Relaxed structures: ZrNb2CN2

In ZrNb2CN2, a fraction x of the Zr atoms was replaced by Hf. Every composition used one cell of 12 atoms with 2 of these sites, and the atoms and the lattice relaxed.

HfZrNb4C2N4 (C2/m), relaxed in PBEsol (VASP):
{"group": "C2/m", "cell": {"a": 5.475, "b": 9.407, "c": 5.474, "beta": 109.54}, "sites": [["C", "4i", 0.2473, 0.5, 0.751], ["Hf", "2b", 0, 0.5, 0], ["N", "8j", 0.2469, 0.3318, 0.2468], ["Nb", "4g", 0, 0.1583, 0], ["Nb", "4h", 0, 0.3409, 0.5], ["Zr", "2c", 0, 0, 0.5]]}

HfNb2CN2 (C2/m), relaxed in r2SCAN (VASP):
{"group": "C2/m", "cell": {"a": 5.506, "b": 9.454, "c": 3.183, "beta": 125.27}, "sites": [["C", "2a", 0, 0, 0], ["Hf", "2d", 0, 0.5, 0.5], ["N", "4g", 0, 0.3341, 0], ["Nb", "4h", 0, 0.1541, 0.5]]}

HfNb2CN2 (started in C2/m), relaxed in PBEsol (VASP):
{"group": "Immm", "cell": {"a": 3.151, "b": 4.462, "c": 9.39}, "sites": [["C", "2a", 0, 0, 0], ["Hf", "2d", 0, 0.5, 0], ["N", "4i", 0, 0, 0.3342], ["Nb", "4j", 0, 0.5, 0.3406]]}
